Hexagonal CrAs2 from first principles

This crystal was modelled from CrN2 (P-6m2) by replacing N by As.

Method
VASP relaxed the cell in r2SCAN, with PBE PAW potentials (Cr, As), a 520 eV cutoff, Gaussian smearing of 0.02 eV. That geometry also served for RPA@r2SCAN (VASP). A copy was also relaxed with PBEsol (Quantum ESPRESSO).

Computing times, on virtual CPUs of a shared Intel Xeon server
Method | k-points | One run
r2SCAN (VASP) | 10×10×7 | not given
r2SCAN (GPAW) | 10×10×7 | 2.2 min on 2 CPUs
PBEsol (Quantum ESPRESSO) | 10×10×7 | not given
SCAN (GPAW) | 10×10×7 | 1.9 min on 2 CPUs
ωB97X (VASP) | 5×5×3 | not given
HSE06 (VASP) | 5×5×3 | not given
RPA@r2SCAN (VASP) | n/a | not given
One run is the wall time to compute the 3-atom cell from scratch, at fixed geometry with those k-points, plus any analysis of its bands, orbitals and charges, which differs between methods. Semilocal runs correct the energies, forces and stresses of ωB97X (VASP) and HSE06 (VASP) for a coarse k-mesh, and a single run's time leaves them out. The RPA's time for a cell covers about twenty starts of its program, on the primitive cell and several k-meshes, which count as one run.

The properties listed below are for a state with no moment on Cr. The RPA's numerical error is about 5 meV per atom in a crystal with a clear gap and 15 in one without, or at times three times that, so it doesn't resolve smaller differences. Its formation energies count from magnetic elements whose own energies can be 0.1 to 0.2 eV per atom off.

Properties
Property | Method and value
Formation energy (eV/atom) | r2SCAN gives 0.020, PBEsol gives −0.064, RPA@r2SCAN gives −0.089
Volume per atom (Å³) | r2SCAN gives 17.14, PBEsol gives 16.74
Bulk modulus (GPa) | r2SCAN gives 108, PBEsol gives 111
Shear modulus (GPa) | r2SCAN gives 52, PBEsol gives 53
Debye temperature from elasticity (K) | r2SCAN gives 363, PBEsol gives 367
Highest TO phonon at Γ (cm⁻¹) | PBEsol gives 349

It has no band gap in r2SCAN. The hybrid HSE06 in the program VASP disagrees on the formation energy, giving 0.282 eV/atom. Local-orbital vdW-DF in the program SIESTA disagrees on the volume per atom, giving 18.89 Å³. The machine-learned potential SevenNet-l3i5 has no result, as it relaxes the crystal to another structure.

Stability
At 0 K, PBEsol finds no imaginary vibration at the zone centre.

Structure
Hexagonal, P-6m2 (No. 187), with a = 3.351 Å, c = 5.285 Å
As 2g (0, 0, 0.269)
Cr 1e (2/3, 1/3, 0)

Cr has 6 As at 2.40 Å.